Relaxed structures: TaNb2N3

Biaxial strain was applied to TaNb2N3 in the (0001) plane. Positive strain is tensile. The atoms and the rest of the lattice relaxed, so that the only stress is the imposed one.

TaNb2N3 (P-6m2), relaxed in r2SCAN (VASP):
{"group": "P-6m2", "cell": {"a": 2.949, "c": 8.645}, "sites": [["N", "1c", "1/3", "2/3", 0], ["N", "2h", "1/3", "2/3", 0.3343], ["Nb", "2i", "2/3", "1/3", 0.1665], ["Ta", "1f", "2/3", "1/3", 0.5]]}

TaNb2N3 (P-6m2), relaxed in revTPSS (VASP):
{"group": "P-6m2", "cell": {"a": 2.955, "c": 8.696}, "sites": [["N", "1c", "1/3", "2/3", 0], ["N", "2h", "1/3", "2/3", 0.3364], ["Nb", "2i", "2/3", "1/3", 0.167], ["Ta", "1f", "2/3", "1/3", 0.5]]}

TaNb2N3 (P-6m2), -3% biaxial strain in the (0001) plane, relaxed in r2SCAN (VASP):
{"group": "P-6m2", "cell": {"a": 2.86, "c": 8.743}, "sites": [["N", "1c", "1/3", "2/3", 0], ["N", "2h", "1/3", "2/3", 0.3341], ["Nb", "2i", "2/3", "1/3", 0.1665], ["Ta", "1f", "2/3", "1/3", 0.5]]}

TaNb2N3 (P-6m2), -3% biaxial strain in the (0001) plane, relaxed in PBEsol (VASP):
{"group": "P-6m2", "cell": {"a": 2.843, "c": 8.692}, "sites": [["N", "1c", "1/3", "2/3", 0], ["N", "2h", "1/3", "2/3", 0.3338], ["Nb", "2i", "2/3", "1/3", 0.1664], ["Ta", "1f", "2/3", "1/3", 0.5]]}

TaNb2N3 (P-6m2), -1.5% biaxial strain in the (0001) plane, relaxed in r2SCAN (VASP):
{"group": "P-6m2", "cell": {"a": 2.904, "c": 8.692}, "sites": [["N", "1c", "1/3", "2/3", 0], ["N", "2h", "1/3", "2/3", 0.3342], ["Nb", "2i", "2/3", "1/3", 0.1665], ["Ta", "1f", "2/3", "1/3", 0.5]]}

TaNb2N3 (P-6m2), -1.5% biaxial strain in the (0001) plane, relaxed in PBEsol (VASP):
{"group": "P-6m2", "cell": {"a": 2.887, "c": 8.637}, "sites": [["N", "1c", "1/3", "2/3", 0], ["N", "2h", "1/3", "2/3", 0.3339], ["Nb", "2i", "2/3", "1/3", 0.1664], ["Ta", "1f", "2/3", "1/3", 0.5]]}

TaNb2N3 (P-6m2), +1.5% biaxial strain in the (0001) plane, relaxed in r2SCAN (VASP):
{"group": "P-6m2", "cell": {"a": 2.993, "c": 8.602}, "sites": [["N", "1c", "1/3", "2/3", 0], ["N", "2h", "1/3", "2/3", 0.3345], ["Nb", "2i", "2/3", "1/3", 0.1665], ["Ta", "1f", "2/3", "1/3", 0.5]]}

TaNb2N3 (P-6m2), +3% biaxial strain in the (0001) plane, relaxed in r2SCAN (VASP):
{"group": "P-6m2", "cell": {"a": 3.037, "c": 8.563}, "sites": [["N", "1c", "1/3", "2/3", 0], ["N", "2h", "1/3", "2/3", 0.3346], ["Nb", "2i", "2/3", "1/3", 0.1664], ["Ta", "1f", "2/3", "1/3", 0.5]]}

TaNb2N3 (P-6m2), +3% biaxial strain in the (0001) plane, relaxed in PBEsol (VASP):
{"group": "P-6m2", "cell": {"a": 3.019, "c": 8.501}, "sites": [["N", "1c", "1/3", "2/3", 0], ["N", "2h", "1/3", "2/3", 0.3343], ["Nb", "2i", "2/3", "1/3", 0.1663], ["Ta", "1f", "2/3", "1/3", 0.5]]}

TaNb2N3 (P-6m2), +3% biaxial strain in the (0001) plane, relaxed in revTPSS (VASP):
{"group": "P-6m2", "cell": {"a": 3.044, "c": 8.607}, "sites": [["N", "1c", "1/3", "2/3", 0], ["N", "2h", "1/3", "2/3", 0.3366], ["Nb", "2i", "2/3", "1/3", 0.1669], ["Ta", "1f", "2/3", "1/3", 0.5]]}

TaNb2N3 (P-6m2), +3% biaxial strain in the (0001) plane, other dimensions held, relaxed in r2SCAN (VASP):
{"group": "P-6m2", "cell": {"a": 3.037, "c": 8.645}, "sites": [["N", "1c", "1/3", "2/3", 0], ["N", "2h", "1/3", "2/3", 0.3347], ["Nb", "2i", "2/3", "1/3", 0.1665], ["Ta", "1f", "2/3", "1/3", 0.5]]}

TaNb2N3 (P-6m2), +3% biaxial strain in the (0001) plane, other dimensions held, relaxed in PBEsol (VASP):
{"group": "P-6m2", "cell": {"a": 3.019, "c": 8.587}, "sites": [["N", "1c", "1/3", "2/3", 0], ["N", "2h", "1/3", "2/3", 0.3343], ["Nb", "2i", "2/3", "1/3", 0.1664], ["Ta", "1f", "2/3", "1/3", 0.5]]}
